Orthorhombic As3InS6 from first principles

As3InS6 was built from Bi3InS6 (Cmc21) by replacing Bi by As.

r2SCAN: meta-GGA DFT (VASP), gave the structure
HSE06: hybrid DFT (VASP), at the r2SCAN geometry
PBEsol: plane-wave DFT (VASP), relaxed for itself

Computing times, on virtual CPUs of a shared Intel Xeon server
Method | k-points | One run
r2SCAN (VASP) | 2×2×3 | not given
r2SCAN (GPAW) | 2×2×3 | 7.8 min on 6 CPUs
PBEsol (VASP) | 2×2×3 | not given
HSE06 (VASP) | 1×1×2 | not given
HSEsol (VASP) | 1×1×2 | not given
One run is the wall time to compute the 20-atom cell from scratch, at fixed geometry with those k-points, plus any analysis of its bands, orbitals and charges, which differs between methods.

A machine-learned potential finds that this structure, once disturbed, distorts and gains at least 36 meV per atom. The HSE06 k-mesh misses a band edge, which was reached by a step of 0.17 eV along the r2SCAN bands. The formation energy's elemental references include the S8 molecule.

The crystal is orthorhombic, Cmc21 (No. 36), with a = 10.743 Å, b = 13.849 Å, c = 6.931 Å. Its sites are S 4a (0, 0.7267, 0.244), 4a (0, 0.4315, 0.259), 8b (0.1525, 0.0505, 0.665), 8b (0.1842, 0.2220, 0.196); In 4a (0, 0.2595, 0.395); As 4a (0, 0.1238, 0.860), 8b (0.1764, 0.3697, 0.061). In has 4 S at 2.42 to 2.56 Å; As has 3 S at 2.22 to 2.49 Å.

At 0 K, the machine-learned potential PET-MAD-S 1.6 finds no imaginary vibration in a supercell of 40 atoms.

Property | Method and value
Band gap (eV) | r2SCAN gives 1.22, HSE06 gives 1.88, PBEsol gives 0.87
Formation energy (eV/atom) | r2SCAN gives −0.194, PBEsol gives −0.142
Volume per atom (Å³) | r2SCAN gives 25.78, PBEsol gives 23.04
Harmonic-mean electron mass (m_e) | r2SCAN gives 0.352, PBEsol gives 0.233
Harmonic-mean hole mass (m_e) | PBEsol gives 0.90

In r2SCAN the gap is direct; the valence edge is mainly S p; the conduction edge is mainly As p and S p.